Relaxed structures: SiGe

In strained SiGe, one Ge atom in 15 (next to 2 Ge and 2 Si) was replaced by C, S or As. All runs used one cell of 30 atoms, in which the atoms and the lattice normal to the strained plane relaxed.

SiGe (I-4m2), under -0.8% of biaxial strain in the (001) plane, relaxed in PBEsol (GPAW):
{"group": "I-4m2", "cell": {"a": 3.891, "c": 16.801}, "sites": [["Ge", "2c", 0, 0.5, 0.25], ["Ge", "4e", 0, 0, 0.3367], ["Si", "2a", 0, 0, 0], ["Si", "4f", 0, 0.5, 0.58]]}

C substituting for Ge (next to 2 Ge and 2 Si) in SiGe (I-4m2), under -0.8% of biaxial strain in the (001) plane, 1 in 15, relaxed in PBEsol (GPAW):
30
Lattice="-3.8914 -7.7828 0 7.7828 -3.8914 0 -5.8371 -1.9457 8.1733" pbc="T T T"
Si 3.863 -11.586 0.053
Si 0.029 -7.871 0.053
Si 3.827 -7.804 0.06
Si 3.956 -3.87 0.06
Si -1.946 -7.783 1.314
Si 1.947 -3.977 1.292
Si -1.947 -3.806 1.292
Si 1.962 -11.346 1.504
Si 1.929 -8.111 1.504
C 1.946 -9.728 2.631
Ge -1.85 -9.778 2.659
Ge 1.895 -5.969 2.667
Ge -2.042 -5.788 2.659
Ge -1.895 -1.814 2.667
Ge 0.283 -9.746 3.887
Ge -4.175 -5.819 3.887
Ge -3.818 -9.725 4.111
Ge -0.074 -5.841 4.111
Ge 3.891 -5.837 4.065
Ge 0.087 -11.65 5.451
Ge 0.015 -7.854 5.458
Ge -3.906 -7.711 5.458
Ge -3.978 -3.915 5.451
Ge 0 -3.891 5.533
Si -1.889 -11.627 6.833
Si -2.003 -3.938 6.833
Si -5.793 -7.835 6.906
Si -1.946 -7.783 6.879
Si -5.881 -3.84 6.906
Si -5.837 -5.837 8.158

S substituting for Ge (next to 2 Ge and 2 Si) in SiGe (I-4m2), under -0.8% of biaxial strain in the (001) plane, 1 in 15, relaxed in PBEsol (GPAW):
30
Lattice="-3.8914 -7.7828 0 7.7828 -3.8914 0 -5.8371 -1.9457 8.4313" pbc="T T T"
Si 3.915 -7.797 0.002
Si 0 -3.891 0.013
Si 3.868 -3.878 0.002
Si 1.942 -7.796 1.278
Si 5.841 -3.879 1.278
Si -1.946 -7.783 1.351
Si -1.939 -3.853 1.357
Si 1.939 -3.93 1.357
S 1.946 -9.728 2.619
Ge -1.932 -9.745 2.742
Ge -1.959 -5.821 2.742
Ge 1.928 -5.894 2.76
Ge -1.928 -1.888 2.76
Ge -3.865 -9.726 4.23
Ge -0.027 -5.84 4.23
Ge 3.891 -5.837 4.201
Ge -0.044 -9.72 4.278
Ge -3.847 -5.846 4.278
Ge 0.025 -11.697 5.679
Ge -3.89 -7.802 5.71
Ge -0.001 -7.764 5.71
Ge -3.917 -3.869 5.679
Ge 0 -3.891 5.68
Si -1.931 -11.666 7.064
Si -5.832 -7.79 7.112
Si -1.946 -7.783 7.119
Si -5.842 -3.884 7.112
Si -1.96 -3.9 7.064
Si -5.857 -9.751 8.424
Si -9.708 -9.706 8.424

As substituting for Ge (next to 2 Ge and 2 Si) in SiGe (I-4m2), under -0.8% of biaxial strain in the (001) plane, 1 in 15, relaxed in PBEsol (GPAW):
30
Lattice="-3.8914 -7.7828 0 7.7828 -3.8914 0 -5.8371 -1.9457 8.407" pbc="T T T"
Si -3.883 -7.767 0
Si -0.008 -7.799 0
Si 0 -3.891 0.001
Si -1.946 -7.783 1.339
Si 1.947 -7.769 1.319
Si -1.943 -3.871 1.332
Si 1.943 -3.912 1.332
Si 5.836 -3.905 1.319
Ge -1.946 -9.74 2.72
As 1.946 -9.728 2.746
Ge -1.945 -5.826 2.72
Ge 1.936 -5.846 2.753
Ge -1.936 -1.936 2.753
Ge -3.875 -9.733 4.207
Ge -0.042 -9.734 4.234
Ge -3.849 -5.832 4.234
Ge -0.017 -5.833 4.207
Ge 3.891 -5.837 4.196
Ge 0.016 -11.696 5.672
Ge -3.897 -7.797 5.669
Ge 0.006 -7.769 5.669
Ge -3.908 -3.87 5.672
Ge 0 -3.891 5.664
Si -1.943 -11.669 7.055
Si -5.829 -7.787 7.08
Si -1.946 -7.783 7.066
Si -5.845 -3.887 7.08
Si -1.949 -3.897 7.055
Si -1.938 -9.735 8.404
Si -1.954 -5.83 8.404
